Relaxed structures: KBe2BO3F2

In KBe2BO3F2, one B atom in 4 was replaced by Si or Zn. All runs used one cell of 36 atoms, in which the atoms and the lattice relaxed.

Si substituting for B in KBe2BO3F2 (R32), 1 in 4, spin-polarized, relaxed in PBEsol (VASP):
{"group": "R3", "cell": {"a": 8.953, "c": 19.025}, "sites": [["B", "9b", 0.0007, 0.5036, 0.0036], ["Be", "3a", 0, 0, 0.3077], ["Be", "3a", 0, 0, 0.6997], ["Be", "9b", 0.0153, 0.5069, 0.3027], ["Be", "9b", 0.1635, 0.3334, 0.0306], ["F", "3a", 0, 0, 0.2272], ["F", "3a", 0, 0, 0.78], ["F", "9b", 0.0129, 0.5007, 0.7775], ["F", "9b", 0.0241, 0.5229, 0.2224], ["K", "3a", 0, 0, 0.4935], ["K", "9b", 0.167, 0.8259, 0.8317], ["O", "9b", 0.0099, 0.676, 0.3362], ["O", "9b", 0.0165, 0.1783, 0.3386], ["O", "9b", 0.1625, 0.4953, 0.6594], ["O", "9b", 0.1717, 0.4877, 0.336], ["Si", "3a", 0, 0, 0.9623]]}

Zn substituting for B in KBe2BO3F2 (R32), 1 in 4, spin-polarized, relaxed in PBEsol (VASP):
36
Lattice="0.042 -5.2806 -6.356 -4.4202 2.5312 -6.2364 4.483 2.519 -6.2862" pbc="T T T"
Be 0.096 -0.175 -15.4
F 0.234 0.194 -13.906
K 0.227 -2.402 -12.782
K 4.407 -2.733 -12.587
F -1.747 -1.229 -11.712
F 2.275 -1.299 -11.569
F -0.033 2.47 -11.45
Be -2.132 -1.464 -10.256
O -3.722 -1.63 -10.107
Be 2.176 -1.396 -10.041
Be -0.04 2.459 -9.922
O -1.539 -2.871 -9.624
O 2.906 -2.816 -9.557
O 0.59 -1.32 -9.557
Zn -4.267 -0.021 -9.523
O -1.486 -0.132 -9.372
B -0.098 -0.126 -9.422
O 2.906 2.547 -9.376
B 2.219 3.739 -9.433
O 0.59 1.068 -9.341
O -1.55 2.613 -9.299
O 0.844 3.703 -9.339
O 2.804 -0.162 -9.244
Be -0.027 -2.737 -9.024
Be 2.137 1.196 -8.746
O -3.718 1.428 -8.555
Be -2.102 1.245 -8.535
F -0.011 -2.778 -7.497
F 2.114 1.324 -7.216
F -1.605 1.126 -7.099
K 2.368 -1.323 -6.515
K -2.112 -1.348 -6.244
F 0.178 -0.898 -4.77
Be 0.032 -0.104 -3.396
O 0.807 1.302 -3.304
B 2.184 1.273 -3.187
